Relaxed structures: ZnGeN2

Films of ZnGeN2 with (100) faces were cut to different thicknesses. Each has the bulk's composition, and bare surfaces. The in-plane lattice was held at the bulk's, and all atoms relaxed.

The (100) surface of ZnGeN2 (Pna21), 5.5 Å film, relaxed in PBEsol (Quantum ESPRESSO):
16
Lattice="6.4087 0 0 0 5.1867 0 0 0 16.7758" pbc="T T F"
N 5.547 0.615 6.454
N 2.45 0.781 6.698
Zn 5.607 2.456 6.842
Ge 2.419 2.515 7.022
Zn 0.765 5.124 7.122
Ge 4.047 0.052 7.22
N 3.945 3.401 7.171
N 0.854 3.199 7.603
N 4.058 0.606 9.173
N 0.741 0.808 9.604
Ge 0.843 2.645 9.556
Zn 3.969 2.53 9.654
Ge 5.623 5.108 9.754
Zn 2.403 5.049 9.933
N 5.655 3.374 10.078
N 2.343 3.208 10.321
